Relaxed structures: GeSb2Te4

In GeSb2Te4, one Sb atom in 8 (site 1 of 2) was replaced by Si or Pb. All runs used one cell of 28 atoms, in which the atoms and the lattice relaxed.

Si substituting for Sb (site 1 of 2) in GeSb2Te4 (R3m), 1 in 8, relaxed in rev-vdW-DF2 (VASP):
{"group": "R3m", "cell": {"a": 8.46, "c": 41.379}, "sites": [["Ge", "3a", 0, 0, 0.072], ["Ge", "9b", 0.0026, 0.5013, 0.069], ["Sb", "3a", 0, 0, 0.5043], ["Sb", "9b", 0.1674, 0.3348, 0.8296], ["Sb", "9b", 0.1675, 0.3351, 0.2609], ["Si", "3a", 0, 0, 0.9315], ["Te", "3a", 0, 0, 0.2113], ["Te", "3a", 0, 0, 0.3668], ["Te", "3a", 0, 0, 0.6367], ["Te", "3a", 0, 0, 0.7868], ["Te", "9b", 0.018, 0.509, 0.6345], ["Te", "9b", 0.1679, 0.3357, 0.702], ["Te", "9b", 0.1699, 0.3399, 0.1215], ["Te", "9b", 0.1722, 0.3444, 0.546]]}

Si substituting for Sb (site 1 of 2) in GeSb2Te4 (R3m), 1 in 8, relaxed in LDA (CP2K):
{"group": "R3m", "cell": {"a": 8.356, "c": 40.526}, "sites": [["Ge", "3a", 0, 0, 0.9274], ["Ge", "9b", 0.168, 0.336, 0.264], ["Sb", "3a", 0, 0, 0.4961], ["Sb", "9b", 0.001, 0.5005, 0.504], ["Sb", "9b", 0.0016, 0.5008, 0.0721], ["Si", "3a", 0, 0, 0.069], ["Te", "3a", 0, 0, 0.214], ["Te", "3a", 0, 0, 0.3626], ["Te", "3a", 0, 0, 0.6332], ["Te", "3a", 0, 0, 0.7888], ["Te", "9b", 0.0026, 0.5013, 0.6312], ["Te", "9b", 0.0064, 0.5032, 0.2126], ["Te", "9b", 0.0119, 0.5059, 0.7873], ["Te", "9b", 0.1764, 0.3528, 0.6984]]}

Pb substituting for Sb (site 1 of 2) in GeSb2Te4 (R3m), 1 in 8, relaxed in rev-vdW-DF2 (VASP):
{"group": "R3m", "cell": {"a": 8.536, "c": 41.546}, "sites": [["Ge", "3a", 0, 0, 0.9301], ["Ge", "9b", 0.167, 0.3339, 0.263], ["Pb", "3a", 0, 0, 0.0733], ["Sb", "3a", 0, 0, 0.5034], ["Sb", "9b", 0.1668, 0.3336, 0.836], ["Sb", "9b", 0.1687, 0.3375, 0.4039], ["Te", "3a", 0, 0, 0.2121], ["Te", "3a", 0, 0, 0.3631], ["Te", "3a", 0, 0, 0.6301], ["Te", "3a", 0, 0, 0.7883], ["Te", "9b", 0.0068, 0.5034, 0.3627], ["Te", "9b", 0.1669, 0.3339, 0.9646], ["Te", "9b", 0.1675, 0.3351, 0.5461], ["Te", "9b", 0.1698, 0.3395, 0.1236]]}

Pb substituting for Sb (site 1 of 2) in GeSb2Te4 (R3m), 1 in 8, relaxed in LDA (CP2K):
{"group": "R3m", "cell": {"a": 8.423, "c": 40.662}, "sites": [["Ge", "3a", 0, 0, 0.5705], ["Ge", "9b", 0.0012, 0.5006, 0.5704], ["Pb", "3a", 0, 0, 0.4278], ["Sb", "3a", 0, 0, 0.9975], ["Sb", "9b", 0.0001, 0.5001, 0.9968], ["Sb", "9b", 0.0031, 0.5016, 0.4295], ["Te", "3a", 0, 0, 0.1376], ["Te", "3a", 0, 0, 0.2868], ["Te", "3a", 0, 0, 0.7114], ["Te", "3a", 0, 0, 0.8694], ["Te", "9b", 0.0004, 0.5002, 0.2865], ["Te", "9b", 0.0034, 0.5017, 0.7101], ["Te", "9b", 0.1667, 0.3334, 0.2021], ["Te", "9b", 0.1687, 0.3374, 0.471]]}
